Relaxed structures: FeCo2Pt5Ni2

Films of FeCo2Pt5Ni2 with (110) faces were cut to different thicknesses. Each has the bulk's composition, and bare surfaces. Indices refer to the conventional cell of the ordered crystal (P4/mmm). The in-plane lattice was held at the bulk's, and all atoms relaxed.

The (110) surface of FeCo2Pt5Ni2 (P4/mmm), 3.8 Å film, spin-polarized, relaxed in PBEsol:
20
Lattice="18.2183 0 0 0 3.7785 0 0 0 14.8893" pbc="T T F"
Pt 0 0 6.509
Pt 3.528 0 6.514
Pt 7.284 0 6.52
Pt 10.935 0 6.52
Pt 14.69 0 6.514
Ni 1.756 1.889 6.579
Fe 9.109 1.889 6.573
Ni 16.462 1.889 6.579
Co 5.384 1.889 6.718
Co 12.834 1.889 6.718
Co 5.384 0 8.172
Co 12.834 0 8.172
Ni 1.756 0 8.31
Fe 9.109 0 8.317
Ni 16.462 0 8.31
Pt 0 1.889 8.38
Pt 3.528 1.889 8.376
Pt 7.284 1.889 8.369
Pt 10.935 1.889 8.369
Pt 14.69 1.889 8.376

The (110) surface of FeCo2Pt5Ni2 (P4/mmm), 3.8 Å film, spin-polarized, relaxed in r2SCAN:
20
Lattice="18.3466 0 0 0 3.8169 0 0 0 14.8893" pbc="T T F"
Pt 0 0 6.523
Pt 3.712 0 6.504
Pt 7.344 0 6.512
Pt 11.002 0 6.512
Pt 14.635 0 6.504
Fe 9.173 1.908 6.503
Ni 1.823 1.908 6.628
Co 5.485 1.908 6.553
Co 12.862 1.908 6.553
Ni 16.523 1.908 6.628
Ni 1.823 0 8.261
Co 5.485 0 8.337
Co 12.862 0 8.337
Ni 16.523 0 8.261
Fe 9.173 0 8.386
Pt 0 1.908 8.367
Pt 3.712 1.908 8.385
Pt 7.344 1.908 8.377
Pt 11.002 1.908 8.377
Pt 14.635 1.908 8.385

The (110) surface of FeCo2Pt5Ni2 (P4/mmm), 5.7 Å film, spin-polarized, relaxed in PBEsol:
30
Lattice="18.2183 0 0 0 3.7785 0 0 0 16.7786" pbc="T T F"
Pt 0 0 6.54
Pt 3.618 0 6.53
Pt 7.256 0 6.522
Pt 10.962 0 6.522
Pt 14.6 0 6.53
Fe 9.109 1.889 6.515
Ni 1.808 1.889 6.608
Co 5.433 1.889 6.58
Co 12.786 1.889 6.58
Ni 16.411 1.889 6.608
Ni 1.809 0 8.389
Co 5.43 0 8.389
Fe 9.109 0 8.389
Co 12.788 0 8.389
Ni 16.409 0 8.389
Pt 0 1.889 8.389
Pt 3.653 1.889 8.389
Pt 7.269 1.889 8.389
Pt 10.95 1.889 8.389
Pt 14.565 1.889 8.389
Pt 0 0 10.239
Pt 3.618 0 10.248
Pt 14.6 0 10.248
Ni 1.808 1.889 10.171
Co 5.433 1.889 10.198
Co 12.786 1.889 10.198
Ni 16.411 1.889 10.171
Pt 7.256 0 10.257
Pt 10.962 0 10.257
Fe 9.109 1.889 10.263

The (110) surface of FeCo2Pt5Ni2 (P4/mmm), 5.7 Å film, spin-polarized, relaxed in r2SCAN:
30
Lattice="18.3466 0 0 0 3.8169 0 0 0 16.7786" pbc="T T F"
Pt 0 0 6.508
Pt 3.615 0 6.501
Pt 7.315 0 6.489
Pt 11.032 0 6.489
Pt 14.732 0 6.501
Co 5.457 1.908 6.534
Fe 9.173 1.908 6.527
Co 12.889 1.908 6.534
Ni 1.812 1.908 6.566
Ni 16.534 1.908 6.566
Ni 1.803 0 8.389
Co 5.455 0 8.389
Fe 9.173 0 8.389
Co 12.892 0 8.389
Ni 16.544 0 8.389
Pt 0 1.908 8.389
Pt 3.627 1.908 8.389
Pt 7.312 1.908 8.389
Pt 11.035 1.908 8.389
Pt 14.719 1.908 8.389
Ni 1.812 1.908 10.213
Co 5.457 1.908 10.245
Co 12.889 1.908 10.245
Ni 16.534 1.908 10.213
Pt 0 0 10.27
Pt 3.615 0 10.277
Pt 7.315 0 10.289
Pt 11.032 0 10.289
Pt 14.732 0 10.277
Fe 9.173 1.908 10.251

The (110) surface of FeCo2Pt5Ni2 (P4/mmm), 7.6 Å film, spin-polarized, relaxed in PBEsol:
40
Lattice="18.2183 0 0 0 3.7785 0 0 0 18.6679" pbc="T T F"
Pt 0 0 6.519
Pt 3.572 0 6.527
Pt 7.262 0 6.524
Pt 10.957 0 6.524
Pt 14.646 0 6.527
Ni 1.786 1.889 6.615
Co 5.411 1.889 6.617
Fe 9.109 1.889 6.561
Co 12.808 1.889 6.617
Ni 16.433 1.889 6.615
Co 5.412 0 8.275
Co 12.806 0 8.275
Ni 1.792 0 8.383
Fe 9.109 0 8.355
Ni 16.426 0 8.383
Pt 0 1.889 8.397
Pt 3.628 1.889 8.406
Pt 7.251 1.889 8.394
Pt 10.967 1.889 8.394
Pt 14.591 1.889 8.406
Pt 0 0 10.271
Pt 3.628 0 10.262
Pt 7.251 0 10.274
Pt 10.967 0 10.274
Pt 14.591 0 10.262
Ni 1.792 1.889 10.285
Fe 9.109 1.889 10.313
Ni 16.426 1.889 10.285
Co 5.412 1.889 10.393
Co 12.806 1.889 10.393
Ni 1.786 0 12.053
Co 5.411 0 12.051
Fe 9.109 0 12.107
Co 12.808 0 12.051
Ni 16.433 0 12.053
Pt 0 1.889 12.149
Pt 3.572 1.889 12.141
Pt 7.262 1.889 12.144
Pt 10.957 1.889 12.144
Pt 14.646 1.889 12.141

The (110) surface of FeCo2Pt5Ni2 (P4/mmm), 7.6 Å film, spin-polarized, relaxed in r2SCAN:
40
Lattice="18.3466 0 0 0 3.8169 0 0 0 18.6679" pbc="T T F"
Pt 0 0 6.503
Pt 3.641 0 6.493
Pt 7.29 0 6.466
Pt 11.057 0 6.466
Pt 14.706 0 6.493
Co 5.451 1.908 6.543
Fe 9.173 1.908 6.517
Co 12.895 1.908 6.543
Ni 1.8 1.908 6.557
Ni 16.547 1.908 6.557
Ni 1.804 0 8.349
Co 5.463 0 8.348
Fe 9.173 0 8.329
Co 12.884 0 8.348
Ni 16.542 0 8.349
Pt 0 1.908 8.364
Pt 3.632 1.908 8.395
Pt 7.311 1.908 8.368
Pt 11.036 1.908 8.368
Pt 14.715 1.908 8.395
Pt 0 0 10.304
Pt 3.632 0 10.273
Pt 7.311 0 10.299
Pt 11.036 0 10.299
Pt 14.715 0 10.273
Ni 1.804 1.908 10.319
Co 5.463 1.908 10.32
Fe 9.173 1.908 10.339
Co 12.884 1.908 10.32
Ni 16.542 1.908 10.319
Ni 1.8 0 12.111
Co 5.451 0 12.125
Co 12.895 0 12.125
Ni 16.547 0 12.111
Fe 9.173 0 12.151
Pt 0 1.908 12.165
Pt 3.641 1.908 12.175
Pt 7.29 1.908 12.202
Pt 11.057 1.908 12.202
Pt 14.706 1.908 12.175
